Orthorhombic CsVOF4 from first principles

The starting structure is Materials Project mp-1193015.

Method
VASP relaxed the atoms and the lattice in PBE+U, with PBE PAW potentials (O, F, V_pv, Cs_sv), a 520 eV cutoff, Gaussian smearing of 0.05 eV, U = 3.25 eV on V d and 4×4×2 k-points along the computed cell's own vectors. r2SCAN was run once at that geometry, with no U, from the same starting spins. The spins are collinear and spin–orbit coupling is left out, so no moment has an orbital part. An atom's moment is the part within a sphere round it, so the atoms' moments needn't add up to the cell's.

Computing times, on virtual CPUs of a shared server
Method | k-points | Work | Runs | Total CPU time
PBE+U (VASP) | 4×4×2 | 1 cell of 28 atoms, relaxed | 4 | 7 h
r2SCAN (VASP) | 4×4×2 | 1 cell of 28 atoms, fixed geometry | 1 | 4.6 h
A total includes any relaxation, mostly from another method's geometry, and further runs for band edges, spin states, other properties or references, whose cells and meshes can differ.

The PBE+U formation energy is against the pure elements, each relaxed by the same method but with no U on V. It includes the fitted corrections of Wang et al. (2021) that the Materials Project uses: −0.687 eV for each O, −0.462 eV for each F and −1.700 eV for each V. In a test on known compounds, such values lay typically 0.05 eV per atom from measured enthalpies, and over 0.18 in one case of ten. It doesn't show whether the crystal is stable against other compounds.

Results
Net spin moment of the 28-atom cell: PBE+U gives 0.00 μB, r2SCAN gives 0.00 μB
Formation energy: PBE+U gives −2.974 eV/atom
Volume: PBE+U gives 18.92 Å³ per atom

In PBE+U the state given has no atom with a moment of 0.1 μB or more, and a gap at the computed k-points. Its spins started with sizes of 3 μB on V. The crystal was first relaxed from a start with parallel spins, and two other patterns of signs were then tried at that geometry. Both ended with much the same moments as the first. An order that wasn't tried may lie lower. The relaxation kept the symmetry of the atoms and their starting spins. Any distortions of under 0.02 Å were then averaged out.

Structure
The crystal is orthorhombic (Pnma). Its 28-atom cell in POSCAR format:
CsVOF4
1.0
5.6792 0 0
0 6.4868 0
0 0 14.3831
O F V Cs
4 16 4 4
Direct
0.7523 0.25 0.421
0.2523 0.25 0.079
0.2477 0.75 0.579
0.7477 0.75 0.921
0.0314 0.9714 0.3378
0.5314 0.5286 0.1622
0.9686 0.4714 0.6622
0.4686 0.0286 0.8378
0.9686 0.0286 0.6622
0.4686 0.4714 0.8378
0.0314 0.5286 0.3378
0.5314 0.9714 0.1622
0.8512 0.25 0.2376
0.3512 0.25 0.2624
0.1488 0.75 0.7624
0.6488 0.75 0.7376
0.219 0.25 0.4433
0.719 0.25 0.0567
0.781 0.75 0.5567
0.281 0.75 0.9433
0.9845 0.25 0.3561
0.4845 0.25 0.1439
0.0155 0.75 0.6439
0.5155 0.75 0.8561
0.5136 0.75 0.3735
0.0136 0.75 0.1265
0.4864 0.25 0.6265
0.9864 0.25 0.8735

Spin moments in μB, in the same order of atoms:
PBE+U: 0.00 0.00 0.00 0.00 0.00 0.00 0.00 0.00 0.00 0.00 0.00 0.00 0.00 0.00 0.00 0.00 0.00 0.00 0.00 0.00 0.00 0.00 0.00 0.00 0.00 0.00 0.00 0.00
r2SCAN: 0.00 0.00 0.00 0.00 0.00 0.00 0.00 0.00 0.00 0.00 0.00 0.00 0.00 0.00 0.00 0.00 0.00 0.00 0.00 0.00 0.00 0.00 0.00 0.00 0.00 0.00 0.00 0.00

Experiment
The measured lattice constant a is 5.484 Å (Bushnell and Moss, 1972), while PBE+U gives 5.679 Å. The measured lattice constant b is 6.342 Å (Bushnell and Moss, 1972), while PBE+U gives 6.487 Å. The measured lattice constant c is 14.034 Å (Bushnell and Moss, 1972), while PBE+U gives 14.383 Å.